Relaxed structures: PdTl2F5

In PdTl2F5, every Tl atom was replaced by Al, Ga or In. Each began in the structure of PdTl2F5, and the atoms and the lattice relaxed within its symmetry.

PdTl2F5 (P4/mmm), relaxed in PBEsol (Quantum ESPRESSO):
{"group": "P4/mmm", "cell": {"a": 5.973, "c": 4.223}, "sites": [["F", "1b", 0, 0, 0.5], ["F", "4j", 0.2325, 0.2325, 0], ["Pd", "1a", 0, 0, 0], ["Tl", "2e", 0, 0.5, 0.5]]}

PdAl2F5 (P4/mmm), unstable to distortion according to a learned potential, relaxed in PBEsol (Quantum ESPRESSO):
{"group": "P4/mmm", "cell": {"a": 5.679, "c": 4.186}, "sites": [["Al", "2e", 0, 0.5, 0.5], ["F", "1b", 0, 0, 0.5], ["F", "4j", 0.2441, 0.2441, 0], ["Pd", "1a", 0, 0, 0]]}

PdGa2F5 (P4/mmm), unstable to distortion according to a learned potential, relaxed in PBEsol (Quantum ESPRESSO):
{"group": "P4/mmm", "cell": {"a": 5.676, "c": 4.158}, "sites": [["F", "1b", 0, 0, 0.5], ["F", "4j", 0.2441, 0.2441, 0], ["Ga", "2e", 0, 0.5, 0.5], ["Pd", "1a", 0, 0, 0]]}

PdIn2F5 (P4/mmm), unstable to distortion according to a learned potential, relaxed in PBEsol (Quantum ESPRESSO):
{"group": "P4/mmm", "cell": {"a": 5.907, "c": 4.223}, "sites": [["F", "1b", 0, 0, 0.5], ["F", "4j", 0.235, 0.235, 0], ["In", "2e", 0, 0.5, 0.5], ["Pd", "1a", 0, 0, 0]]}

PdAl2F5 (P4/mmm), held on the lattice of PdTl2F5, relaxed in r2SCAN (VASP):
{"group": "P4/mmm", "cell": {"a": 5.979, "c": 4.23}, "sites": [["Al", "2e", 0, 0.5, 0.5], ["F", "1b", 0, 0, 0.5], ["F", "4j", 0.2322, 0.2322, 0], ["Pd", "1a", 0, 0, 0]]}

PdAl2F5 (P4/mmm), held on the lattice of PdTl2F5, relaxed in PBEsol (Quantum ESPRESSO):
{"group": "P4/mmm", "cell": {"a": 5.973, "c": 4.223}, "sites": [["Al", "2e", 0, 0.5, 0.5], ["F", "1b", 0, 0, 0.5], ["F", "4j", 0.2327, 0.2327, 0], ["Pd", "1a", 0, 0, 0]]}
